Relaxed structures: ZnSiP2

In ZnSiP2, one Si atom in 8 was replaced by Fe or Se. All runs used one cell of 32 atoms, in which the atoms and the lattice relaxed.

ZnSiP2 (I-42d), relaxed in r2SCAN+rVV10:
{"group": "I-42d", "cell": {"a": 5.366, "c": 10.433}, "sites": [["P", "8d", 0.2336, 0.75, 0.625], ["Si", "4b", 0, 0, 0.5], ["Zn", "4a", 0, 0, 0]]}

ZnSiP2 (I-42d), relaxed in HSEsol+SOC:
{"group": "I-42d", "cell": {"a": 5.358, "c": 10.405}, "sites": [["P", "8d", 0.2322, 0.75, 0.625], ["Si", "4b", 0, 0, 0.5], ["Zn", "4a", 0, 0, 0]]}

Fe substituting for Si in ZnSiP2 (I-42d), 1 in 8, relaxed in HSE06:
{"group": "I-4", "cell": {"a": 7.623, "c": 20.874}, "sites": [["Fe", "2d", 0, 0.5, 0.75], ["P", "8g", 0.0088, 0.2396, 0.4368], ["P", "8g", 0.0096, 0.7408, 0.1878], ["P", "8g", 0.0096, 0.2405, 0.9377], ["P", "8g", 0.012, 0.7312, 0.6893], ["Si", "2a", 0, 0, 0], ["Si", "2b", 0, 0, 0.5], ["Si", "2c", 0, 0.5, 0.25], ["Si", "8g", 0.2491, 0.2506, 0.8747], ["Zn", "4e", 0, 0, 0.2509], ["Zn", "4f", 0, 0.5, 0.0005], ["Zn", "8g", 0.2485, 0.7487, 0.8741]]}

Fe substituting for Si in ZnSiP2 (I-42d), 1 in 8, relaxed in PBEsol:
{"group": "I-4", "cell": {"a": 7.55, "c": 20.781}, "sites": [["Fe", "2d", 0, 0.5, 0.75], ["P", "8g", 0.0063, 0.2424, 0.4368], ["P", "8g", 0.0068, 0.2433, 0.9375], ["P", "8g", 0.0072, 0.7441, 0.188], ["P", "8g", 0.008, 0.7305, 0.6901], ["Si", "2a", 0, 0, 0], ["Si", "2b", 0, 0, 0.5], ["Si", "2c", 0, 0.5, 0.25], ["Si", "8g", 0.2482, 0.7491, 0.6257], ["Zn", "4e", 0, 0, 0.2519], ["Zn", "4f", 0, 0.5, 0.0004], ["Zn", "8g", 0.2487, 0.2509, 0.626]]}

Fe substituting for Si in ZnSiP2 (I-42d), 1 in 8, relaxed in r2SCAN:
{"group": "I-4", "cell": {"a": 7.586, "c": 20.863}, "sites": [["Fe", "2d", 0, 0.5, 0.75], ["P", "8g", 0.0073, 0.2413, 0.4369], ["P", "8g", 0.0081, 0.242, 0.9376], ["P", "8g", 0.0082, 0.7425, 0.1879], ["P", "8g", 0.0095, 0.7319, 0.6895], ["Si", "2a", 0, 0, 0], ["Si", "2b", 0, 0, 0.5], ["Si", "2c", 0, 0.5, 0.25], ["Si", "8g", 0.2488, 0.7493, 0.6254], ["Zn", "4e", 0, 0, 0.2513], ["Zn", "4f", 0, 0.5, 0.0003], ["Zn", "8g", 0.2488, 0.2512, 0.6259]]}

Fe substituting for Si in ZnSiP2 (I-42d), 1 in 8, relaxed in r2SCAN+rVV10:
{"group": "I-4", "cell": {"a": 7.566, "c": 20.808}, "sites": [["Fe", "2d", 0, 0.5, 0.75], ["P", "8g", 0.007, 0.2416, 0.4369], ["P", "8g", 0.0078, 0.2423, 0.9376], ["P", "8g", 0.0079, 0.7429, 0.1879], ["P", "8g", 0.0092, 0.7321, 0.6896], ["Si", "2a", 0, 0, 0], ["Si", "2b", 0, 0, 0.5], ["Si", "2c", 0, 0.5, 0.25], ["Si", "8g", 0.2488, 0.7493, 0.6255], ["Zn", "4e", 0, 0, 0.2514], ["Zn", "4f", 0, 0.5, 0.0004], ["Zn", "8g", 0.2487, 0.2512, 0.6259]]}

Fe substituting for Si in ZnSiP2 (I-42d), 1 in 8, relaxed in HSEsol+SOC:
{"group": "I-4", "cell": {"a": 7.554, "c": 20.755}, "sites": [["Fe", "2d", 0, 0.5, 0.75], ["P", "8g", 0.0079, 0.2405, 0.4367], ["P", "8g", 0.0083, 0.7421, 0.1878], ["P", "8g", 0.0083, 0.2418, 0.9377], ["P", "8g", 0.0107, 0.7312, 0.6896], ["Si", "2a", 0, 0, 0], ["Si", "2b", 0, 0, 0.5], ["Si", "2c", 0, 0.5, 0.25], ["Si", "8g", 0.2488, 0.2508, 0.8746], ["Zn", "4e", 0, 0, 0.2511], ["Zn", "4f", 0, 0.5, 0.0007], ["Zn", "8g", 0.2485, 0.2513, 0.6259]]}

Se substituting for Si in ZnSiP2 (I-42d), 1 in 8, relaxed in HSE06:
{"group": "I-4", "cell": {"a": 7.673, "c": 21.183}, "sites": [["P", "8g", 0.0086, 0.245, 0.4407], ["P", "8g", 0.0087, 0.762, 0.6806], ["P", "8g", 0.0108, 0.7387, 0.1873], ["P", "8g", 0.0122, 0.2369, 0.9366], ["Se", "2d", 0, 0.5, 0.75], ["Si", "2a", 0, 0, 0], ["Si", "2b", 0, 0, 0.5], ["Si", "2c", 0, 0.5, 0.25], ["Si", "8g", 0.2437, 0.2529, 0.3768], ["Zn", "4e", 0, 0, 0.2484], ["Zn", "4f", 0, 0.5, 0.5044], ["Zn", "8g", 0.2444, 0.252, 0.1226]]}

Se substituting for Si in ZnSiP2 (I-42d), 1 in 8, relaxed in PBEsol:
{"group": "I-4", "cell": {"a": 7.601, "c": 21.121}, "sites": [["P", "8g", 0.0052, 0.7658, 0.6808], ["P", "8g", 0.0062, 0.2477, 0.4408], ["P", "8g", 0.0084, 0.7411, 0.1872], ["P", "8g", 0.0095, 0.2395, 0.9364], ["Se", "2d", 0, 0.5, 0.75], ["Si", "2a", 0, 0, 0], ["Si", "2b", 0, 0, 0.5], ["Si", "2c", 0, 0.5, 0.25], ["Si", "8g", 0.2437, 0.2522, 0.3766], ["Zn", "4e", 0, 0, 0.2479], ["Zn", "4f", 0, 0.5, 0.5045], ["Zn", "8g", 0.2441, 0.2523, 0.1226]]}

Se substituting for Si in ZnSiP2 (I-42d), 1 in 8, relaxed in r2SCAN:
{"group": "I-4", "cell": {"a": 7.637, "c": 21.186}, "sites": [["P", "8g", 0.007, 0.7649, 0.6804], ["P", "8g", 0.0071, 0.2467, 0.4408], ["P", "8g", 0.0093, 0.7402, 0.1873], ["P", "8g", 0.0106, 0.2385, 0.9365], ["Se", "2d", 0, 0.5, 0.75], ["Si", "2a", 0, 0, 0], ["Si", "2b", 0, 0, 0.5], ["Si", "2c", 0, 0.5, 0.25], ["Si", "8g", 0.2437, 0.2527, 0.3768], ["Zn", "4e", 0, 0, 0.2484], ["Zn", "4f", 0, 0.5, 0.5044], ["Zn", "8g", 0.2445, 0.2521, 0.1226]]}

Se substituting for Si in ZnSiP2 (I-42d), 1 in 8, relaxed in r2SCAN+rVV10:
{"group": "I-4", "cell": {"a": 7.616, "c": 21.131}, "sites": [["P", "8g", 0.0066, 0.7653, 0.6805], ["P", "8g", 0.0069, 0.247, 0.4408], ["P", "8g", 0.009, 0.7404, 0.1872], ["P", "8g", 0.0104, 0.2387, 0.9365], ["Se", "2d", 0, 0.5, 0.75], ["Si", "2a", 0, 0, 0], ["Si", "2b", 0, 0, 0.5], ["Si", "2c", 0, 0.5, 0.25], ["Si", "8g", 0.2436, 0.2526, 0.3767], ["Zn", "4e", 0, 0, 0.2482], ["Zn", "4f", 0, 0.5, 0.5045], ["Zn", "8g", 0.2444, 0.2521, 0.1227]]}

Se substituting for Si in ZnSiP2 (I-42d), 1 in 8, relaxed in HSEsol+SOC:
{"group": "I-4", "cell": {"a": 7.603, "c": 21.069}, "sites": [["P", "8g", 0.0072, 0.763, 0.6808], ["P", "8g", 0.0077, 0.2461, 0.4407], ["P", "8g", 0.0098, 0.7396, 0.1873], ["P", "8g", 0.011, 0.238, 0.9365], ["Se", "2d", 0, 0.5, 0.75], ["Si", "2a", 0, 0, 0], ["Si", "2b", 0, 0, 0.5], ["Si", "2c", 0, 0.5, 0.25], ["Si", "8g", 0.2439, 0.2526, 0.3767], ["Zn", "4e", 0, 0, 0.2481], ["Zn", "4f", 0, 0.5, 0.5044], ["Zn", "8g", 0.2443, 0.2521, 0.1227]]}
